Relaxed structures: GaAl4N5

In GaAl4N5, one Ga atom in 4 was replaced by Ge, In or Sn. All runs used one cell of 40 atoms, in which the atoms and the lattice relaxed.

Ge substituting for Ga in GaAl4N5 (R3m), 1 in 4, relaxed in PBEsol (VASP):
{"group": "R3m", "cell": {"a": 6.226, "c": 38.084}, "sites": [["Al", "3a", 0, 0, 0.2998], ["Al", "3a", 0, 0, 0.5012], ["Al", "3a", 0, 0, 0.6986], ["Al", "3a", 0, 0, 0.9002], ["Al", "9b", 0.0014, 0.5007, 0.6984], ["Al", "9b", 0.0026, 0.5013, 0.501], ["Al", "9b", 0.1667, 0.3335, 0.2338], ["Al", "9b", 0.1668, 0.3335, 0.6328], ["Ga", "9b", 0.1684, 0.3369, 0.434], ["Ge", "3a", 0, 0, 0.1], ["N", "3a", 0, 0, 0.1496], ["N", "3a", 0, 0, 0.3503], ["N", "3a", 0, 0, 0.5507], ["N", "3a", 0, 0, 0.7484], ["N", "3a", 0, 0, 0.9499], ["N", "9b", 0.0003, 0.5002, 0.1513], ["N", "9b", 0.0005, 0.5003, 0.9502], ["N", "9b", 0.0071, 0.5036, 0.7491], ["N", "9b", 0.1667, 0.3334, 0.6829], ["N", "9b", 0.1673, 0.3345, 0.8837]]}

In substituting for Ga in GaAl4N5 (R3m), 1 in 4, relaxed in PBEsol (VASP):
{"group": "R3m", "cell": {"a": 6.258, "c": 38.365}, "sites": [["Al", "3a", 0, 0, 0.0006], ["Al", "3a", 0, 0, 0.1991], ["Al", "3a", 0, 0, 0.4013], ["Al", "3a", 0, 0, 0.7988], ["Al", "9b", 0.0008, 0.5004, 0.7998], ["Al", "9b", 0.0034, 0.5017, 0.0019], ["Al", "9b", 0.1671, 0.3342, 0.7337], ["Al", "9b", 0.1684, 0.3367, 0.5315], ["Ga", "9b", 0.0004, 0.5002, 0.5998], ["In", "3a", 0, 0, 0.6009], ["N", "3a", 0, 0, 0.0502], ["N", "3a", 0, 0, 0.2487], ["N", "3a", 0, 0, 0.4506], ["N", "3a", 0, 0, 0.656], ["N", "3a", 0, 0, 0.8478], ["N", "9b", 0.0008, 0.5004, 0.8494], ["N", "9b", 0.0025, 0.5012, 0.0513], ["N", "9b", 0.1669, 0.3339, 0.9847], ["N", "9b", 0.1673, 0.3345, 0.7831], ["N", "9b", 0.1765, 0.3531, 0.5803]]}

Sn substituting for Ga in GaAl4N5 (R3m), 1 in 4, relaxed in PBEsol (VASP):
{"group": "R3m", "cell": {"a": 6.26, "c": 38.442}, "sites": [["Al", "3a", 0, 0, 0.0012], ["Al", "3a", 0, 0, 0.1987], ["Al", "3a", 0, 0, 0.4013], ["Al", "3a", 0, 0, 0.7986], ["Al", "9b", 0.0009, 0.5004, 0.7995], ["Al", "9b", 0.0052, 0.5026, 0.0022], ["Al", "9b", 0.1671, 0.3341, 0.7337], ["Al", "9b", 0.1683, 0.3367, 0.5308], ["Ga", "9b", 0.1683, 0.3365, 0.9337], ["N", "3a", 0, 0, 0.0505], ["N", "3a", 0, 0, 0.2483], ["N", "3a", 0, 0, 0.4506], ["N", "3a", 0, 0, 0.6556], ["N", "3a", 0, 0, 0.8479], ["N", "9b", 0.0003, 0.5001, 0.6515], ["N", "9b", 0.0003, 0.5002, 0.8493], ["N", "9b", 0.0024, 0.5012, 0.0513], ["N", "9b", 0.1672, 0.3344, 0.7832], ["N", "9b", 0.175, 0.35, 0.5803], ["Sn", "3a", 0, 0, 0.601]]}
